Relaxed structures: Zr4GaPN2

In Zr4GaPN2, one N atom in 8 was replaced by C or O. All runs used one cell of 32 atoms, in which the atoms and the lattice relaxed.

Zr4GaPN2 (P-6m2), relaxed in r2SCAN+D3(BJ)-ATM:
{"group": "P-6m2", "cell": {"a": 3.334, "c": 12.928}, "sites": [["Ga", "1a", 0, 0, 0], ["N", "2i", "2/3", "1/3", 0.2632], ["P", "1d", "1/3", "2/3", 0.5], ["Zr", "2g", 0, 0, 0.3622], ["Zr", "2h", "1/3", "2/3", 0.1699]]}

Zr4GaPN2 (P-6m2), relaxed in HSE06:
{"group": "P-6m2", "cell": {"a": 3.323, "c": 12.969}, "sites": [["Ga", "1a", 0, 0, 0], ["N", "2i", "2/3", "1/3", 0.2641], ["P", "1d", "1/3", "2/3", 0.5], ["Zr", "2g", 0, 0, 0.3626], ["Zr", "2h", "1/3", "2/3", 0.1717]]}

Zr4GaPN2 (P-6m2), relaxed in HSEsol:
{"group": "P-6m2", "cell": {"a": 3.301, "c": 12.892}, "sites": [["Ga", "1a", 0, 0, 0], ["N", "2i", "2/3", "1/3", 0.2637], ["P", "1d", "1/3", "2/3", 0.5], ["Zr", "2g", 0, 0, 0.3622], ["Zr", "2h", "1/3", "2/3", 0.1712]]}

C substituting for N in Zr4GaPN2 (P-6m2), 1 in 8, relaxed in r2SCAN:
{"group": "P3m1", "cell": {"a": 6.702, "c": 12.973}, "sites": [["C", "1a", 0, 0, 0.2632], ["Ga", "1c", "2/3", "1/3", 0.9989], ["Ga", "3d", 0.1694, 0.3388, 0.9996], ["N", "1a", 0, 0, 0.7368], ["N", "3d", 0.5001, 0.0003, 0.7364], ["N", "3d", 0.5004, 0.0007, 0.2636], ["P", "1b", "1/3", "2/3", 0.5016], ["P", "3d", 0.334, 0.167, 0.5007], ["Zr", "1b", "1/3", "2/3", 0.1711], ["Zr", "1b", "1/3", "2/3", 0.8284], ["Zr", "1c", "2/3", "1/3", 0.3625], ["Zr", "1c", "2/3", "1/3", 0.6381], ["Zr", "3d", 0.1664, 0.3329, 0.3629], ["Zr", "3d", 0.1666, 0.3332, 0.6377], ["Zr", "3d", 0.3332, 0.1666, 0.8298], ["Zr", "3d", 0.3343, 0.1671, 0.1691]]}

C substituting for N in Zr4GaPN2 (P-6m2), 1 in 8, relaxed in PBEsol:
{"group": "P3m1", "cell": {"a": 6.625, "c": 12.938}, "sites": [["C", "1a", 0, 0, 0.263], ["Ga", "1c", "2/3", "1/3", 0.9989], ["Ga", "3d", 0.1686, 0.3373, 0.9996], ["N", "1a", 0, 0, 0.7372], ["N", "3d", 0.5, 0.0001, 0.737], ["N", "3d", 0.5003, 0.0005, 0.263], ["P", "1b", "1/3", "2/3", 0.5015], ["P", "3d", 0.3339, 0.167, 0.5006], ["Zr", "1b", "1/3", "2/3", 0.1713], ["Zr", "1b", "1/3", "2/3", 0.8283], ["Zr", "1c", "2/3", "1/3", 0.362], ["Zr", "1c", "2/3", "1/3", 0.6386], ["Zr", "3d", 0.1666, 0.3331, 0.6382], ["Zr", "3d", 0.1668, 0.3336, 0.3626], ["Zr", "3d", 0.3333, 0.1666, 0.8293], ["Zr", "3d", 0.3347, 0.1673, 0.1694]]}

C substituting for N in Zr4GaPN2 (P-6m2), 1 in 8, relaxed in r2SCAN+D3(BJ)-ATM:
{"group": "P3m1", "cell": {"a": 6.681, "c": 12.943}, "sites": [["C", "1a", 0, 0, 0.2631], ["Ga", "1c", "2/3", "1/3", 0.999], ["Ga", "3d", 0.1695, 0.3389, 0.9996], ["N", "1a", 0, 0, 0.7369], ["N", "3d", 0.5001, 0.0003, 0.7365], ["N", "3d", 0.5004, 0.0007, 0.2635], ["P", "1b", "1/3", "2/3", 0.5016], ["P", "3d", 0.334, 0.167, 0.5006], ["Zr", "1b", "1/3", "2/3", 0.1708], ["Zr", "1b", "1/3", "2/3", 0.8287], ["Zr", "1c", "2/3", "1/3", 0.3624], ["Zr", "1c", "2/3", "1/3", 0.6381], ["Zr", "3d", 0.1665, 0.333, 0.3629], ["Zr", "3d", 0.1666, 0.3331, 0.6377], ["Zr", "3d", 0.3332, 0.1666, 0.8302], ["Zr", "3d", 0.3343, 0.1671, 0.1687]]}

C substituting for N in Zr4GaPN2 (P-6m2), 1 in 8, relaxed in HSE06:
{"group": "P3m1", "cell": {"a": 6.661, "c": 12.981}, "sites": [["C", "1a", 0, 0, 0.2642], ["Ga", "1c", "2/3", "1/3", 0.999], ["Ga", "3d", 0.1686, 0.3371, 0.9996], ["N", "1a", 0, 0, 0.736], ["N", "3d", 0.5, 0, 0.7357], ["N", "3d", 0.5003, 0.0005, 0.2643], ["P", "1b", "1/3", "2/3", 0.5015], ["P", "3d", 0.3341, 0.167, 0.5006], ["Zr", "1b", "1/3", "2/3", 0.1722], ["Zr", "1b", "1/3", "2/3", 0.8273], ["Zr", "1c", "2/3", "1/3", 0.3629], ["Zr", "1c", "2/3", "1/3", 0.6377], ["Zr", "3d", 0.1665, 0.333, 0.3633], ["Zr", "3d", 0.1666, 0.3332, 0.6373], ["Zr", "3d", 0.3333, 0.1667, 0.8283], ["Zr", "3d", 0.3343, 0.1672, 0.1707]]}

C substituting for N in Zr4GaPN2 (P-6m2), 1 in 8, relaxed in HSEsol:
{"group": "P3m1", "cell": {"a": 6.617, "c": 12.9}, "sites": [["C", "1a", 0, 0, 0.2637], ["Ga", "1c", "2/3", "1/3", 0.9989], ["Ga", "3d", 0.1686, 0.3372, 0.9996], ["N", "1a", 0, 0, 0.7364], ["N", "3d", 0.5, 0.0001, 0.7362], ["N", "3d", 0.5003, 0.0005, 0.2638], ["P", "1b", "1/3", "2/3", 0.5016], ["P", "3d", 0.3341, 0.167, 0.5006], ["Zr", "1b", "1/3", "2/3", 0.1717], ["Zr", "1b", "1/3", "2/3", 0.8278], ["Zr", "1c", "2/3", "1/3", 0.3624], ["Zr", "1c", "2/3", "1/3", 0.6382], ["Zr", "3d", 0.1666, 0.3331, 0.6378], ["Zr", "3d", 0.1667, 0.3334, 0.363], ["Zr", "3d", 0.3332, 0.1666, 0.8288], ["Zr", "3d", 0.3345, 0.1673, 0.17]]}

O substituting for N in Zr4GaPN2 (P-6m2), 1 in 8, relaxed in r2SCAN:
{"group": "P3m1", "cell": {"a": 6.694, "c": 12.936}, "sites": [["Ga", "1c", "2/3", "1/3", 0.0001], ["Ga", "3d", 0.1654, 0.3309, 0.0002], ["N", "1a", 0, 0, 0.7369], ["N", "3d", 0.0002, 0.5001, 0.737], ["N", "3d", 0.0006, 0.5003, 0.2629], ["O", "1a", 0, 0, 0.2633], ["P", "1b", "1/3", "2/3", 0.4993], ["P", "3d", 0.3324, 0.1662, 0.4996], ["Zr", "1b", "1/3", "2/3", 0.1695], ["Zr", "1b", "1/3", "2/3", 0.8305], ["Zr", "1c", "2/3", "1/3", 0.3621], ["Zr", "1c", "2/3", "1/3", 0.638], ["Zr", "3d", 0.1663, 0.3327, 0.6382], ["Zr", "3d", 0.1701, 0.3402, 0.3626], ["Zr", "3d", 0.3333, 0.1666, 0.83], ["Zr", "3d", 0.3394, 0.1697, 0.1695]]}

O substituting for N in Zr4GaPN2 (P-6m2), 1 in 8, relaxed in PBEsol:
{"group": "P3m1", "cell": {"a": 6.618, "c": 12.899}, "sites": [["Ga", "1c", "2/3", "1/3", 0.0003], ["Ga", "3d", 0.1661, 0.3323, 0.0002], ["N", "1a", 0, 0, 0.7373], ["N", "3d", 0.0006, 0.5003, 0.2626], ["N", "3d", 0.5, 0, 0.7374], ["O", "1a", 0, 0, 0.2625], ["P", "1b", "1/3", "2/3", 0.4992], ["P", "3d", 0.3325, 0.1663, 0.4997], ["Zr", "1b", "1/3", "2/3", 0.17], ["Zr", "1b", "1/3", "2/3", 0.83], ["Zr", "1c", "2/3", "1/3", 0.3616], ["Zr", "1c", "2/3", "1/3", 0.6384], ["Zr", "3d", 0.1664, 0.3328, 0.6386], ["Zr", "3d", 0.1693, 0.3386, 0.3621], ["Zr", "3d", 0.3332, 0.1666, 0.8297], ["Zr", "3d", 0.3384, 0.1692, 0.17]]}

O substituting for N in Zr4GaPN2 (P-6m2), 1 in 8, relaxed in r2SCAN+D3(BJ)-ATM:
{"group": "P3m1", "cell": {"a": 6.673, "c": 12.907}, "sites": [["Ga", "1c", "2/3", "1/3", 0.0001], ["Ga", "3d", 0.1654, 0.3307, 0.0002], ["N", "1a", 0, 0, 0.737], ["N", "3d", 0.0002, 0.5001, 0.7371], ["N", "3d", 0.0006, 0.5003, 0.2628], ["O", "1a", 0, 0, 0.2632], ["P", "1b", "1/3", "2/3", 0.4993], ["P", "3d", 0.3324, 0.1662, 0.4996], ["Zr", "1b", "1/3", "2/3", 0.1692], ["Zr", "1b", "1/3", "2/3", 0.8308], ["Zr", "1c", "2/3", "1/3", 0.362], ["Zr", "1c", "2/3", "1/3", 0.638], ["Zr", "3d", 0.1664, 0.3327, 0.6382], ["Zr", "3d", 0.17, 0.34, 0.3626], ["Zr", "3d", 0.3333, 0.1666, 0.8303], ["Zr", "3d", 0.3393, 0.1697, 0.1692]]}

O substituting for N in Zr4GaPN2 (P-6m2), 1 in 8, relaxed in HSE06:
{"group": "P3m1", "cell": {"a": 6.65, "c": 12.949}, "sites": [["Ga", "1c", "2/3", "1/3", 0.0001], ["Ga", "3d", 0.1661, 0.3321, 0.0002], ["N", "1a", 0, 0, 0.7362], ["N", "3d", 0.0001, 0.5, 0.7362], ["N", "3d", 0.0006, 0.5003, 0.2637], ["O", "1a", 0, 0, 0.2639], ["P", "1b", "1/3", "2/3", 0.4993], ["P", "3d", 0.3325, 0.1662, 0.4997], ["Zr", "1b", "1/3", "2/3", 0.1712], ["Zr", "1b", "1/3", "2/3", 0.8288], ["Zr", "1c", "2/3", "1/3", 0.3625], ["Zr", "1c", "2/3", "1/3", 0.6376], ["Zr", "3d", 0.1663, 0.3327, 0.6378], ["Zr", "3d", 0.17, 0.3401, 0.3631], ["Zr", "3d", 0.3332, 0.1666, 0.8285], ["Zr", "3d", 0.3395, 0.1698, 0.1709]]}

O substituting for N in Zr4GaPN2 (P-6m2), 1 in 8, relaxed in HSEsol:
{"group": "P3m1", "cell": {"a": 6.606, "c": 12.868}, "sites": [["Ga", "1c", "2/3", "1/3", 0.0003], ["Ga", "3d", 0.166, 0.3321, 0.0002], ["N", "1a", 0, 0, 0.7366], ["N", "3d", 0, 0.5, 0.7367], ["N", "3d", 0.0005, 0.5002, 0.2633], ["O", "1a", 0, 0, 0.2634], ["P", "1b", "1/3", "2/3", 0.4992], ["P", "3d", 0.3324, 0.1662, 0.4996], ["Zr", "1b", "1/3", "2/3", 0.1707], ["Zr", "1b", "1/3", "2/3", 0.8294], ["Zr", "1c", "2/3", "1/3", 0.3621], ["Zr", "1c", "2/3", "1/3", 0.638], ["Zr", "3d", 0.1664, 0.3328, 0.6382], ["Zr", "3d", 0.1697, 0.3394, 0.3625], ["Zr", "3d", 0.3332, 0.1666, 0.8291], ["Zr", "3d", 0.3388, 0.1694, 0.1706]]}
